Orthorhombic Na2Li4AsSb from first principles

Na2Li4AsSb was derived from K2Li4AsSb (Pmm2) by replacing K by Na.

How was it computed?
Structure relaxed by PBEsol in the program VASP. Also run on that structure: the hybrid HSE06 (VASP). Relaxed separately: the machine-learned potential PET-MAD-S 1.6.

Computing times, on virtual CPUs of a shared Intel Xeon server
Method | k-points | One run
PBEsol (VASP) | 6×4×4 | not given
r2SCAN (VASP) | 6×4×4 | not given
TASK (GPAW) | 6×4×4 | 94 s on 2 CPUs
HSE06 (VASP) | 3×2×2 | not given
DD-r2SCANH (VASP) | 3×2×2 | not given
PET-MAD-S 1.6 | n/a | under 1 s on 1 CPU
One run is the wall time to compute the 8-atom cell from scratch, at fixed geometry with those k-points, plus any analysis of its bands, orbitals and charges, which differs between methods. One run of DD-r2SCANH (VASP) leaves out the run for its permittivity.

Spin-orbit coupling is left out of the properties listed below, though the crystal holds Sb.

What does the calculation predict?
Method | Band gap (eV) | Formation energy (eV/atom) | Volume per atom (Å³) | Bulk modulus (GPa)
PBEsol | 0.57 | −0.551 | 20.27 | n/a
HSE06 | 1.16 | n/a | n/a | n/a
PET-MAD-S 1.6 | n/a | −0.679 | 20.85 | 20

In PBEsol the gap is nearly direct; the valence edge is mainly Sb p and As p. TASK in the program GPAW disagrees on the band gap, giving 1.81 eV. PBEsol+D3 in the program GPAW has no result, as it relaxes the crystal to another structure. Local-orbital WC in the program SIESTA has no result, as it relaxes the crystal to another structure.

What is known of its stability?
At 0 K, PBEsol finds almost no stiffness against one strain.

Where are the atoms?
{"space_group": "Pmm2 (No. 25)", "abc_angstrom": [4.582, 6.131, 5.773], "angles": [90, 90, 90], "sites": [["Li", "2g", 0, 0.2144, 0.456], ["Li", "2h", 0.5, 0.2666, 0.724], ["Na", "1a", 0, 0, 0.002], ["Na", "1d", 0.5, 0.5, 0.213], ["As", "1c", 0.5, 0, 0.378], ["Sb", "1b", 0, 0.5, 0.8306]]}